Relaxed structures: SrZrO3

In SrZrO3, one Sr atom in 8 was replaced by Ag, Lu or Bi. All runs used one cell of 40 atoms, in which the atoms and the lattice relaxed.

SrZrO3 (Pnma), relaxed in r2SCAN+D3(BJ)-ATM:
{"group": "Pnma", "cell": {"a": 5.827, "b": 8.192, "c": 5.782}, "sites": [["O", "4c", 0.0188, 0.75, 0.9249], ["O", "8d", 0.2142, 0.5396, 0.286], ["Sr", "4c", 0.0308, 0.25, 0.5067], ["Zr", "4a", 0, 0, 0]]}

Ag substituting for Sr in SrZrO3 (Pnma), 1 in 8, spin-polarized, relaxed in r2SCAN:
40
Lattice="-5.8316 0 -5.7685 5.8455 0 -5.7825 -0.007 -8.1844 5.7755" pbc="T T T"
Sr -0.204 -2.065 -8.617
O 1.242 -3.749 -7.445
O 1.311 -0.429 -7.405
O -1.653 -3.823 -6.981
O -1.664 -0.302 -7.011
O 4.186 -0.27 -6.988
O -0.024 -6.138 -6.237
Zr 0.047 -4.12 -5.768
Sr -3.073 -2.044 -5.799
Sr 2.766 -2.048 -5.806
Zr 0.013 -0.01 -5.796
O 0.041 -2.066 -5.341
O 1.78 -4.276 -4.634
O -1.196 -7.702 -4.063
O -1.196 -4.575 -4.063
O -2.731 -2.081 -3.309
O 3.107 -2.011 -3.316
Zr 2.883 -8.173 -2.895
Zr -2.959 -4.104 -2.853
Zr 2.883 -4.104 -2.895
Ag -0.278 -6.138 -2.823
Sr -0.211 -2.027 -2.841
O 2.912 -6.138 -2.523
O -3.15 -6.138 -2.412
O 1.235 -0.343 -1.669
O 1.304 -3.663 -1.629
O -1.671 -3.79 -1.235
O -0.066 -6.138 -0.486
Zr -5.799 -8.157 0.015
Sr 3.096 -6.138 -0.01
Zr 0.006 -4.082 -0.021
Sr -2.726 -6.138 0.077
O 0.034 -2.026 0.434
O -4.066 -8.001 1.148
O 1.707 -7.893 1.202
O 1.707 -4.384 1.202
O -1.221 -7.886 1.647
O -1.221 -4.391 1.647
Sr 0.11 -6.138 2.849
Zr 2.872 -8.173 2.915

Ag substituting for Sr in SrZrO3 (Pnma), 1 in 8, spin-polarized, relaxed in PBEsol:
40
Lattice="-5.8105 0 -5.7324 5.8217 0 -5.7436 -0.0056 -8.1403 5.738" pbc="T T T"
Sr -0.219 -2.059 -8.552
O 1.23 -3.719 -7.401
O 1.312 -0.456 -7.353
O -1.657 -0.317 -6.968
O -1.644 -3.78 -6.937
O 4.172 -0.29 -6.942
O -0.043 -6.105 -6.211
Sr -3.073 -2.029 -5.767
Sr 2.743 -2.041 -5.773
Zr 0.016 -0.016 -5.76
Zr 0.045 -4.099 -5.723
O 0.057 -2.053 -5.288
O 1.788 -4.261 -4.617
O -1.199 -7.654 -4.041
O -1.199 -4.556 -4.041
O -2.717 -2.069 -3.306
O 3.099 -2.001 -3.312
Zr 2.869 -8.128 -2.875
Zr 2.869 -4.082 -2.875
Ag -0.35 -6.105 -2.763
Zr -2.952 -4.08 -2.84
Sr -0.224 -2.012 -2.814
O 2.922 -6.105 -2.489
O -3.15 -6.105 -2.378
O 1.225 -0.352 -1.663
O 1.307 -3.615 -1.615
O -1.663 -3.753 -1.23
O -0.077 -6.105 -0.511
Zr -5.776 -8.111 0.02
Sr 3.105 -6.105 -0.004
Zr 0.011 -4.054 -0.022
Sr -2.701 -6.105 0.079
O 0.051 -2.017 0.45
O -4.034 -7.949 1.126
O 1.703 -7.828 1.187
O 1.703 -4.382 1.187
O -1.209 -7.838 1.637
O -1.209 -4.373 1.637
Sr 0.116 -6.105 2.828
Zr 2.859 -8.13 2.892

Ag substituting for Sr in SrZrO3 (Pnma), 1 in 8, spin-polarized, relaxed in r2SCAN+D3(BJ)-ATM:
40
Lattice="-5.8183 0 -5.7571 5.8305 0 -5.7693 -0.0061 -8.1675 5.7632" pbc="T T T"
Sr -0.208 -2.061 -8.598
O 1.235 -3.739 -7.432
O 1.302 -0.432 -7.392
O -1.654 -3.814 -6.964
O -1.664 -0.303 -6.992
O 4.17 -0.27 -6.97
O -0.029 -6.126 -6.227
Zr 0.044 -4.111 -5.755
Sr -3.069 -2.04 -5.788
Sr 2.755 -2.044 -5.794
Zr 0.012 -0.01 -5.784
O 0.04 -2.062 -5.326
O 1.777 -4.27 -4.628
O -1.189 -7.683 -4.05
O -1.189 -4.568 -4.05
O -2.723 -2.076 -3.306
O 3.102 -2.007 -3.312
Zr 2.874 -8.156 -2.889
Zr 2.874 -4.095 -2.889
Ag -0.259 -6.126 -2.819
Zr -2.951 -4.096 -2.848
Sr -0.214 -2.022 -2.835
O 2.893 -6.126 -2.514
O -3.144 -6.126 -2.404
O 1.229 -0.344 -1.669
O 1.296 -3.652 -1.629
O -1.67 -3.78 -1.229
O -0.063 -6.126 -0.488
Zr -5.786 -8.14 0.014
Sr 3.091 -6.126 -0.01
Zr 0.006 -4.074 -0.021
Sr -2.716 -6.126 0.076
O 0.034 -2.022 0.437
O -4.054 -7.982 1.142
O 1.706 -7.875 1.197
O 1.706 -4.376 1.197
O -1.216 -7.866 1.647
O -1.216 -4.386 1.647
Sr 0.115 -6.126 2.843
Zr 2.868 -8.155 2.909

Lu substituting for Sr in SrZrO3 (Pnma), 1 in 8, relaxed in r2SCAN:
40
Lattice="-5.8526 0 -5.7586 5.8279 0 -5.7336 0.0124 -8.171 5.7461" pbc="T T T"
Sr -0.199 -2.069 -8.57
O 1.249 -3.772 -7.356
O 1.227 -0.383 -7.419
O -1.715 -3.821 -6.933
O -1.72 -0.355 -6.94
O 4.125 -0.265 -6.92
O -0.142 -6.128 -6.196
Sr -3.159 -2.063 -5.815
Sr 2.681 -2.023 -5.803
Zr -0.02 -8.153 -5.731
Zr -0.02 -4.103 -5.731
O 0.068 -2.047 -5.308
O 1.588 -7.71 -4.435
O 1.588 -4.546 -4.435
O -1.119 -7.672 -3.941
O -1.119 -4.585 -3.941
O -2.766 -2.039 -3.341
O 3.074 -2.047 -3.328
Lu 0.338 -6.128 -3.033
Zr -2.9 -8.154 -2.867
Zr -2.9 -4.102 -2.867
Zr 2.922 -4.088 -2.868
Sr -0.187 -2.016 -2.824
O -3.102 -6.128 -2.44
O 2.586 -6.128 -2.396
O 1.239 -3.702 -1.673
O 1.261 -0.314 -1.61
O -1.708 -3.731 -1.193
O -0.077 -6.128 -0.783
Zr -0.007 -8.164 -0.043
Sr -2.716 -6.128 0.006
Sr 3.113 -6.128 0.042
Zr -0.007 -4.093 -0.043
O 0.081 -2.039 0.439
O 1.683 -7.856 1.211
O 1.683 -4.401 1.211
O -1.256 -7.749 1.619
O -1.256 -4.508 1.619
Sr 0.249 -6.128 2.849
Zr -2.906 -8.169 2.865

Lu substituting for Sr in SrZrO3 (Pnma), 1 in 8, relaxed in PBEsol:
40
Lattice="-5.8288 0 -5.7251 5.8019 0 -5.6979 0.0135 -8.1247 5.7115" pbc="T T T"
Sr -0.212 -2.058 -8.513
O 1.218 -0.394 -7.377
O 1.239 -3.743 -7.315
O -1.713 -3.785 -6.888
O -1.717 -0.364 -6.895
O 4.103 -0.277 -6.875
O -0.156 -6.094 -6.171
Sr -3.158 -2.053 -5.785
Sr 2.657 -2.009 -5.771
Zr -0.023 -8.109 -5.695
Zr -0.023 -4.078 -5.695
O 0.077 -2.034 -5.263
O 1.584 -7.651 -4.411
O 1.584 -4.536 -4.411
O -1.114 -7.624 -3.916
O -1.114 -4.563 -3.916
O -2.748 -2.026 -3.335
O 3.067 -2.036 -3.322
Lu 0.341 -6.094 -3.023
Zr -2.889 -8.111 -2.852
Zr -2.889 -4.076 -2.852
Zr 2.909 -4.067 -2.85
Sr -0.198 -2.004 -2.802
O -3.092 -6.094 -2.417
O 2.574 -6.094 -2.364
O 1.231 -3.668 -1.666
O 1.252 -0.32 -1.604
O -1.703 -3.698 -1.183
O -0.081 -6.094 -0.785
Zr -0.007 -8.115 -0.042
Sr -2.693 -6.094 0.006
Sr 3.109 -6.094 0.048
Zr -0.007 -4.072 -0.042
O 0.091 -2.028 0.449
O 1.68 -7.804 1.2
O 1.68 -4.384 1.2
O -1.247 -7.694 1.613
O -1.247 -4.493 1.613
Zr -2.893 -8.12 2.848
Sr 0.258 -6.094 2.829

Lu substituting for Sr in SrZrO3 (Pnma), 1 in 8, relaxed in r2SCAN+D3(BJ)-ATM:
40
Lattice="-5.8405 0 -5.7463 5.8159 0 -5.7215 0.0123 -8.1551 5.7339" pbc="T T T"
Sr -0.2 -2.065 -8.553
O 1.22 -0.38 -7.408
O 1.243 -3.764 -7.344
O -1.716 -3.811 -6.914
O -1.721 -0.355 -6.921
O 4.113 -0.266 -6.902
O -0.145 -6.116 -6.184
Sr -3.155 -2.058 -5.803
Sr 2.673 -2.02 -5.79
Zr -0.02 -8.138 -5.719
Zr -0.02 -4.095 -5.719
O 0.068 -2.042 -5.295
O 1.59 -7.696 -4.431
O 1.59 -4.536 -4.431
O -1.112 -7.658 -3.928
O -1.112 -4.575 -3.928
O -2.759 -2.035 -3.336
O 3.069 -2.043 -3.324
Lu 0.338 -6.116 -3.023
Zr -2.894 -8.139 -2.862
Zr -2.894 -4.094 -2.862
Zr 2.917 -4.08 -2.863
Sr -0.188 -2.013 -2.819
O -3.094 -6.116 -2.434
O 2.581 -6.116 -2.389
O 1.232 -3.697 -1.674
O 1.255 -0.314 -1.61
O -1.708 -3.723 -1.187
O -0.08 -6.116 -0.782
Zr -0.008 -8.147 -0.042
Sr -2.708 -6.116 0.005
Sr 3.109 -6.116 0.043
Zr -0.008 -4.085 -0.042
O 0.081 -2.036 0.439
O 1.682 -7.84 1.205
O 1.682 -4.393 1.205
O -1.25 -7.732 1.62
O -1.25 -4.501 1.62
Sr 0.25 -6.116 2.844
Zr -2.899 -8.152 2.859

Bi substituting for Sr in SrZrO3 (Pnma), 1 in 8, spin-polarized, relaxed in r2SCAN:
40
Lattice="-5.851 0 -5.8565 5.8012 0 -5.8062 0.0249 -8.2342 5.8313" pbc="T T T"
Sr -0.168 -2.049 -8.671
O 1.265 -3.74 -7.465
O 1.371 -0.491 -7.317
O -1.586 -3.852 -7.238
O -1.633 -0.336 -7.144
O -0.017 -6.176 -6.261
Sr -3.022 -2.071 -5.877
Sr 2.804 -2.046 -5.852
Zr -0.011 -4.131 -5.835
Zr -0.026 -0.056 -5.797
O -0.042 -2.054 -5.359
O 1.665 -4.3 -4.617
O -1.451 -7.935 -4.373
O -1.451 -4.416 -4.373
O -2.799 -2.06 -3.365
O 3.027 -2.057 -3.34
Zr -2.92 -8.224 -2.919
Zr -2.92 -4.127 -2.919
Zr 2.878 -4.065 -2.912
Zr -2.948 -0.053 -2.938
Sr -0.143 -2.068 -2.84
Bi 0.226 -6.176 -2.729
O -3.012 -6.176 -2.465
O 2.513 -6.176 -2.466
O 1.29 -0.377 -1.634
O 1.396 -3.627 -1.486
O -1.561 -0.265 -1.407
O -1.608 -3.781 -1.313
O 0.001 -6.176 -0.537
Zr -5.812 -8.22 -0.028
Zr -0.001 -4.061 0.034
Sr -2.783 -6.176 0.054
Sr 3.042 -6.176 0.09
O -0.017 -2.063 0.472
O -4.137 -8.051 1.189
O 1.558 -7.877 1.355
O 1.558 -4.474 1.355
O -1.324 -7.795 1.586
O -1.324 -4.556 1.586
Sr 0.174 -6.176 2.883

Bi substituting for Sr in SrZrO3 (Pnma), 1 in 8, spin-polarized, relaxed in PBEsol:
40
Lattice="-5.8176 0 -5.8127 5.7775 0 -5.7723 0.02 -8.1838 5.7925" pbc="T T T"
Sr -0.195 -2.044 -8.612
O 1.244 -3.714 -7.437
O 1.347 -0.511 -7.291
O -1.603 -3.795 -7.154
O -1.635 -0.344 -7.08
O 4.194 -0.297 -7.134
O -0.058 -6.138 -6.254
Zr -0.009 -4.108 -5.8
Sr -3.036 -2.043 -5.843
Sr 2.761 -2.049 -5.823
Zr -0.021 -0.056 -5.763
O -0.01 -2.049 -5.306
O 1.679 -4.31 -4.609
O -1.387 -7.84 -4.289
O -1.387 -4.435 -4.289
O -2.776 -2.052 -3.363
O 3.021 -2.04 -3.343
Zr -2.908 -8.174 -2.9
Zr -2.908 -4.102 -2.9
Zr 2.855 -4.045 -2.891
Zr -2.943 -0.047 -2.911
Sr -0.175 -2.048 -2.819
Bi 0.227 -6.138 -2.74
O -3.01 -6.138 -2.426
O 2.541 -6.138 -2.428
O 1.264 -0.377 -1.645
O 1.367 -3.581 -1.498
O -1.615 -3.748 -1.288
O -0.035 -6.138 -0.529
Zr -5.786 -8.167 -0.028
Zr -0.001 -4.036 0.029
Sr -2.731 -6.138 0.056
Sr 3.059 -6.138 0.088
O 0.01 -2.043 0.486
O -4.099 -7.966 1.163
O 1.582 -7.813 1.314
O 1.582 -4.463 1.314
O -1.295 -7.761 1.602
O -1.295 -4.515 1.602
Sr 0.191 -6.138 2.849

Bi substituting for Sr in SrZrO3 (Pnma), 1 in 8, spin-polarized, relaxed in r2SCAN+D3(BJ)-ATM:
40
Lattice="-5.8384 0 -5.847 5.7872 0 -5.7952 0.0256 -8.2127 5.8211" pbc="T T T"
Sr -0.17 -2.043 -8.657
O 1.26 -3.725 -7.453
O 1.365 -0.491 -7.304
O -1.585 -3.843 -7.223
O -1.631 -0.336 -7.13
O -0.011 -6.16 -6.252
Sr -3.016 -2.066 -5.867
Zr -0.011 -4.119 -5.825
Sr 2.796 -2.041 -5.841
Zr -0.027 -0.054 -5.787
O -0.046 -2.049 -5.346
O 1.662 -4.288 -4.61
O -1.445 -7.905 -4.361
O -1.445 -4.414 -4.361
O -2.79 -2.056 -3.363
O 3.023 -2.051 -3.338
Zr -2.914 -8.203 -2.914
Zr -2.914 -4.117 -2.914
Zr 2.871 -4.056 -2.907
Zr -2.942 -0.05 -2.933
Sr -0.144 -2.063 -2.836
Bi 0.218 -6.16 -2.734
O -3.006 -6.16 -2.454
O 2.507 -6.16 -2.461
O 1.286 -0.381 -1.632
O 1.391 -3.615 -1.483
O -1.559 -0.264 -1.401
O -1.606 -3.77 -1.309
O -0.001 -6.16 -0.541
Zr -5.799 -8.2 -0.03
Zr -0.001 -4.052 0.034
Sr -2.778 -6.16 0.053
Sr 3.034 -6.16 0.086
O -0.02 -2.057 0.475
O -4.125 -8.031 1.185
O 1.557 -7.853 1.352
O 1.557 -4.466 1.352
O -1.319 -7.771 1.586
O -1.319 -4.548 1.586
Sr 0.173 -6.16 2.88
